Relaxed structures: GeTe

In a sheet of GeTe, a fraction x of the Te atoms was replaced by S. Every composition used one cell of 12 atoms with 6 of these sites, and the atoms and the in-plane lattice relaxed.

A sheet of Ge6Te5S, relaxed in PBE (VASP):
12
Lattice="4.1885 4.4045 0 -8.3448 4.3747 0 0 0 15.9717" pbc="T T F"
Te -3.131 2.092 6.45
Te 1.066 2.114 6.504
Te -3.141 6.445 6.546
Ge -1.022 4.024 6.805
Ge 3.156 4.075 6.773
Ge -5.229 3.976 6.856
S 3.15 4.454 9.138
Ge 0.858 1.639 9.214
Ge -2.932 1.727 9.161
Ge -3.106 6.149 9.27
Te -1.015 4.274 9.539
Te -5.256 4.184 9.574

A sheet of Ge2TeS, relaxed in PBE (VASP):
12
Lattice="4.0408 4.4844 0 -7.9562 4.3693 0 0 0 15.839" pbc="T T F"
Te -2.967 2.087 6.355
Te 1.034 2.163 6.518
Ge -0.952 4.146 6.645
Ge -5.145 3.849 6.782
Ge 3.178 4.016 6.772
S -2.912 6.671 6.838
S -0.92 4.523 9.022
S 3.031 4.425 9.111
Ge 1.031 6.053 9.059
Ge 0.786 1.639 9.241
Ge -2.743 6.224 9.186
Te -4.946 4.257 9.506

A sheet of Ge6TeS5, relaxed in PBE (VASP):
12
Lattice="3.7592 4.5814 0 -7.4424 4.5081 0 0 0 15.7064" pbc="T T F"
Te -2.778 2.178 6.333
Ge -4.891 3.984 6.539
Ge 2.866 3.98 6.674
Ge -0.759 4.145 6.663
S -2.801 6.778 6.847
S 0.997 2.441 6.858
S -4.671 4.521 8.89
S -0.9 4.566 9.022
S 2.882 4.662 8.996
Ge 0.969 6.228 9.063
Ge 0.981 1.706 9.183
Ge -2.81 6.155 9.17

A sheet of GeS, relaxed in PBE (VASP):
12
Lattice="3.6338 4.5375 0 -7.2614 4.532 0 0 0 15.6401" pbc="T T F"
Ge -4.539 3.95 6.533
Ge -0.907 3.951 6.533
Ge 2.725 3.953 6.533
S -2.722 2.309 6.764
S 0.91 2.311 6.764
S -2.72 6.844 6.764
S -4.537 4.576 8.876
S -0.905 4.577 8.876
S 2.727 4.579 8.876
Ge 0.908 1.685 9.107
Ge -2.722 6.218 9.107
Ge 0.91 6.22 9.107
